Relaxed structures: YPb2VO6

Films of YPb2VO6 with (010) faces were cut to different thicknesses. Each has the bulk's composition, and bare surfaces. Indices refer to the conventional cell of the ordered crystal (Amm2). The in-plane lattice was held at the bulk's, and all atoms relaxed.

The (010) surface of YPb2VO6 (Amm2), 6.2 Å film, relaxed in PBEsol (GPAW):
20
Lattice="6.5649 0 0 0 7.5065 0 0 0 18.8326" pbc="T T F"
O 4.678 0 7.076
O 1.528 3.753 7.272
Pb 3.576 1.89 7.353
Pb 3.576 5.616 7.353
O 5.96 2.187 7.88
O 5.96 5.319 7.88
V 0.168 3.753 8.203
Y 6.426 0 8.31
O 2.185 0 8.571
O 3.93 3.753 8.986
O 0.648 3.753 9.846
O 5.467 0 10.262
Y 3.143 0 10.522
V 3.45 3.753 10.63
O 2.677 2.187 10.953
O 2.677 5.319 10.953
Pb 0.293 1.89 11.479
Pb 0.293 5.616 11.479
O 4.81 3.753 11.56
O 1.395 0 11.757

The (010) surface of YPb2VO6 (Amm2), 9.3 Å film, relaxed in PBEsol (GPAW):
30
Lattice="6.5649 0 0 0 7.5065 0 0 0 21.9287" pbc="T T F"
O 4.416 0 6.73
O 1.674 3.753 6.886
O 6.057 2.207 7.61
O 6.057 5.299 7.61
Y 6.343 0 7.92
Pb 3.718 1.775 7.878
V 0.357 3.753 7.852
Pb 3.718 5.732 7.878
O 4.685 0 9.351
O 1.357 0 9.45
O 0.953 3.753 9.459
O 4.544 3.753 9.609
Y 3.178 0 10.964
Pb 0.418 1.888 10.964
O 2.745 2.174 10.964
V 3.564 3.753 10.964
O 2.745 5.333 10.964
Pb 0.418 5.618 10.964
O 4.544 3.753 12.32
O 1.357 0 12.479
O 0.953 3.753 12.47
O 4.685 0 12.577
Y 6.343 0 14.009
Pb 3.718 1.775 14.051
V 0.357 3.753 14.076
Pb 3.718 5.732 14.051
O 6.057 2.207 14.319
O 6.057 5.299 14.319
O 1.674 3.753 15.043
O 4.416 0 15.199

The (010) surface of YPb2VO6 (Amm2), 12.4 Å film, relaxed in PBEsol (GPAW):
40
Lattice="6.5649 0 0 0 7.5065 0 0 0 25.0248" pbc="T T F"
O 1.541 3.753 6.571
O 4.161 0 6.801
O 6.024 2.227 7.65
V 0.338 3.753 7.675
O 6.024 5.28 7.65
Y 6.147 0 7.795
Pb 3.352 1.677 8.004
Pb 3.352 5.83 8.004
O 1.685 0 8.786
O 1.172 3.753 9.221
O 4.751 0 9.453
O 5.056 3.753 10.347
Pb 0.496 1.944 10.596
Pb 0.496 5.562 10.596
O 2.889 2.191 10.862
O 2.889 5.315 10.862
Y 3.388 0 11.198
V 3.646 3.753 11.206
O 1.345 0 12.103
O 0.803 3.753 12.158
O 4.627 0 12.922
O 4.085 3.753 12.867
Y 0.106 0 13.827
V 0.363 3.753 13.819
O 6.172 2.191 14.163
O 6.172 5.315 14.163
Pb 3.779 1.944 14.429
Pb 3.779 5.562 14.429
O 1.773 3.753 14.678
O 1.468 0 15.572
O 4.454 3.753 15.804
O 4.967 0 16.238
Pb 0.07 1.677 17.021
Pb 0.07 5.83 17.021
Y 2.864 0 17.23
O 2.742 2.227 17.375
V 3.621 3.753 17.35
O 2.742 5.28 17.375
O 0.879 0 18.224
O 4.823 3.753 18.454
